Relaxed structures: Hf2Ta3C5

One point defect at a time was put into Hf2Ta3C5: Hf vacancy; Ta-on-Hf antisite; Ta vacancy (site 2 of 2). The perfect cell has 30 atoms. Its lattice was held, and the atoms relaxed.

A neutral Hf vacancy in Hf2Ta3C5 (Immm), 30-atom cell, relaxed in PBEsol:
29
Lattice="3.1817 4.5026 0 6.3635 -4.5026 0 -1.5909 -2.2513 -7.9561" pbc="T T T"
C 4.772 -4.498 -7.95
C 1.591 0 -7.952
C 4.773 -0.004 -7.95
Ta 4.773 -2.251 -7.894
Ta 6.322 -4.464 -6.354
C 0 -2.251 -6.405
C 6.386 -2.26 -6.449
C 3.159 -2.243 -6.449
Ta 3.223 -0.039 -6.354
Ta 3.182 -4.503 -6.34
C 4.757 -4.535 -4.855
C 4.788 0.033 -4.855
Hf 7.918 -2.27 -4.786
Hf 1.627 -2.232 -4.786
C 1.591 0 -4.828
Hf 6.335 -4.47 -3.206
Hf 3.211 -0.033 -3.206
Hf 6.363 0 -3.226
C 3.142 -2.258 -3.05
C 6.403 -2.245 -3.05
C 3.182 2.251 -3.127
Ta 4.773 -2.251 -1.622
Ta 7.967 -2.231 -1.571
Ta 4.759 2.231 -1.571
C 1.591 0 -1.548
C 4.77 -0.007 -1.55
C 7.956 0.007 -1.55
Ta 0.023 0.015 -0.011
Ta 3.159 -0.015 -0.011

A neutral Ta-on-Hf antisite in Hf2Ta3C5 (Immm), 30-atom cell, relaxed in PBEsol:
30
Lattice="3.1817 4.5026 0 6.3635 -4.5026 0 -1.5909 -2.2513 -7.9561" pbc="T T T"
C 4.77 -4.501 -7.953
C 4.775 -0.001 -7.953
Ta 1.602 -2.252 -7.947
Ta 4.773 -2.251 -7.949
Ta 7.943 -2.25 -7.947
Ta 3.182 -4.503 -6.391
Ta 6.364 -4.5 -6.394
C 0 -2.251 -6.407
C 3.201 -2.253 -6.385
C 6.345 -2.25 -6.385
Ta 3.182 -0.002 -6.394
C 4.772 -4.473 -4.821
Hf 1.596 -2.262 -4.786
Ta 4.773 -2.251 -4.796
Hf 7.949 -2.24 -4.786
C 1.591 0 -4.826
C 4.773 -0.03 -4.821
Hf 6.362 -4.498 -3.174
C 3.206 -2.252 -3.156
C 6.339 -2.25 -3.156
Hf 3.183 -0.004 -3.174
Hf 6.363 0 -3.173
C 3.182 2.251 -3.131
Ta 4.773 -2.251 -1.562
Ta 7.949 -2.25 -1.567
C 4.774 -0.001 -1.552
C 7.952 0.001 -1.552
Ta 4.778 2.25 -1.567
C 1.591 0 -1.54
C 3.182 2.251 -0.007

A neutral Ta vacancy (site 2 of 2) in Hf2Ta3C5 (Immm), 30-atom cell, relaxed in PBEsol:
{"group": "C2/m", "cell": {"a": 5.513, "b": 15.912, "c": 7.795, "beta": 90.04}, "sites": [["C", "2c", 0, 0, 0.5], ["C", "4h", 0, 0.1971, 0.5], ["C", "4h", 0, 0.4035, 0.5], ["C", "4i", 0.1571, 0.5, 0.1699], ["C", "8j", 0.168, 0.3035, 0.1662], ["C", "8j", 0.1707, 0.0983, 0.1725], ["Hf", "4g", 0, 0.1962, 0], ["Hf", "8j", 0.1639, 0.2999, 0.6658], ["Ta", "4g", 0, 0.4045, 0], ["Ta", "4i", 0.1791, 0.5, 0.6696], ["Ta", "8j", 0.1659, 0.0967, 0.673]]}
